Crystal record: Cu4Ba2SrCaBi4 (C2/m)

Cu4Ba2SrCaBi4 was derived from Li2BaSrBi2 (P-3m1) by replacing 50% of the Sr by Ca in an ordered pattern, then replacing Li by Cu.

Method
Structure relaxed by r2SCAN in our DFT code. Also run on that structure: TM (VASP). Relaxed separately: PBEsol (our DFT code) and the machine-learned potential SevenNet-0.

Computing times, on virtual CPUs of a shared AMD EPYC server
Method | k-points | One run
r2SCAN (our DFT code) | 6×4×6 | 3 min on 2 CPUs
PBEsol (our DFT code) | 6×4×6 | 2.4 min on 1 CPU
TM (VASP) | 6×4×6 | not given
r2SCAN+SOC (our DFT code) | 6×4×6 | 7.5 min on 6 CPUs
HSE06 (our DFT code) | 6×4×6 | 2 min on 12 CPUs
SevenNet-0 | n/a | under 1 s on 1 CPU
One run is the wall time to compute the 12-atom cell from scratch, at fixed geometry with those k-points, plus any analysis of its bands, orbitals and charges, which differs between methods.

TM is Tao and Mo's meta-GGA, which comes from an expansion of the density matrix. The density of states is a broadened average over interpolated bands, and can be 20% or more from the value at the Fermi level itself.

Structure
The crystal is monoclinic (C2/m). Its primitive cell in POSCAR format:
Cu4Ba2SrCaBi4
1.0
-2.3281 4.0324 0
-6.9795 -4.0296 -0.0003
4.6537 -0.0015 9.0997
Cu Ca Sr Ba Bi
4 1 1 2 4
Direct
0.6381 0.9721 0.2762
0.1377 0.4697 0.2754
0.3623 0.0303 0.7246
0.8619 0.5279 0.7238
0.25 0.25 0.5
0.75 0.75 0.5
0.9998 0.0004 0.9996
0.5002 0.4996 0.0004
0.8665 0.2025 0.733
0.3684 0.6995 0.7368
0.1316 0.8005 0.2632
0.6335 0.2975 0.267

Stability
At 0 K, PBEsol finds no imaginary vibration at the zone centre.

Properties
Property | r2SCAN | PBEsol | SevenNet-0 | TM
Formation energy (eV/atom) | −0.638 | −0.532 | −0.547 | n/a
Volume per atom (Å³) | 28.46 | 27.34 | 28.97 | n/a
Bulk modulus (GPa) | n/a | 46 | 38 | n/a
Density of states within 0.4 eV of E_F (states/eV per atom) | 0.17 | 0.20 | n/a | 0.22
Shear modulus (GPa) | n/a | 29 | 14 | n/a
Debye temperature from elasticity (K) | n/a | 216 | 154 | n/a

It has no band gap in r2SCAN.